Relaxed structures: AgHf2Sb3

In AgHf2Sb3, every Hf atom was replaced by V or Ta. Each began in the structure of AgHf2Sb3, and the atoms and the lattice relaxed within its symmetry.

AgV2Sb3 (P-4m2), held on the lattice of AgHf2Sb3, spin-polarized, relaxed in PBEsol:
{"group": "P-4m2", "cell": {"a": 3.952, "c": 8.486}, "sites": [["Ag", "1a", 0, 0, 0], ["Sb", "1b", 0.5, 0.5, 0], ["Sb", "2g", 0, 0.5, 0.3821], ["V", "2g", 0, 0.5, 0.7299]]}
